Magnetic moments of Sr2RhVO6 (Fm-3m)

The starting structure is that of Sr2FeOsO6 (I4/mmm), with Fe replaced by V, and Os replaced by Rh.

Method
VASP relaxed the atoms and the lattice in PBE+U, with PBE PAW potentials (O, V_pv, Sr_sv, Rh_pv), a 520 eV cutoff, Gaussian smearing of 0.05 eV, U = 3.25 eV on V d and 6×6×6 k-points along the computed cell's own vectors. r2SCAN was run once at that geometry, with no U, from the same starting spins. The spins are collinear and spin–orbit coupling is left out, so no moment has an orbital part. An atom's moment is the part within a sphere round it, so the atoms' moments needn't add up to the cell's.

Computing times, on virtual CPUs of a shared Intel Xeon server
Method | k-points | Work | Runs | Total CPU time
PBE+U (VASP) | 6×6×6 | 1 cell of 10 atoms, relaxed | 6 | 80 min
r2SCAN (VASP) | 6×6×6 | 1 cell of 10 atoms, fixed geometry | 1 | 7 min
A total includes any relaxation, mostly from another method's geometry, and further runs for band edges, spin states, other properties or references, whose cells and meshes can differ.

A machine-learned potential finds that the relaxed structure, once disturbed, distorts and gains about 8 meV per atom or more. The PBE+U formation energy is against the pure elements, each relaxed by the same method but with no U on V. It includes the fitted corrections of Wang et al. (2021) that the Materials Project uses: −0.687 eV for each O and −1.700 eV for each V. In a test on known compounds, such values lay typically 0.05 eV per atom from measured enthalpies, and over 0.18 in one case of ten. It doesn't show whether the crystal is stable against other compounds.

Structure
The crystal is cubic, Fm-3m (No. 225), with a = 7.838 Å. These and the sites are of the conventional cell, and the computed one has 10 atoms.

Element | Site | Position | Spin moment in PBE+U (μB) | Spin moment in r2SCAN (μB)
O | 24e | 0, 0, 0.2428 | 0.00 | 0.00
V | 4a | 0, 0, 0 | 0.00 | 0.00
Sr | 8c | 1/4, 1/4, 1/4 | 0.00 | 0.00
Rh | 4b | 0, 0, 1/2 | 0.00 | 0.00

Results
Property | Method and value
Net spin moment of the 10-atom cell | PBE+U gives 0.00 μB, r2SCAN gives 0.00 μB
Formation energy | PBE+U gives −2.499 eV/atom
Volume | PBE+U gives 12.04 Å³ per atom

In PBE+U the state given has no atom with a moment of 0.1 μB or more, and a gap at the computed k-points. Its spins started with sizes of 3 μB on V and 1 μB on Rh. The crystal was first relaxed from a start with parallel spins, and two other patterns of signs were then tried at that geometry. Both ended with much the same moments as the first. An order that wasn't tried may lie lower. The relaxation kept the symmetry of the atoms and their starting spins. Any distortions of under 0.02 Å were then averaged out. The crystal started in the space group I4/mmm and ended in Fm-3m.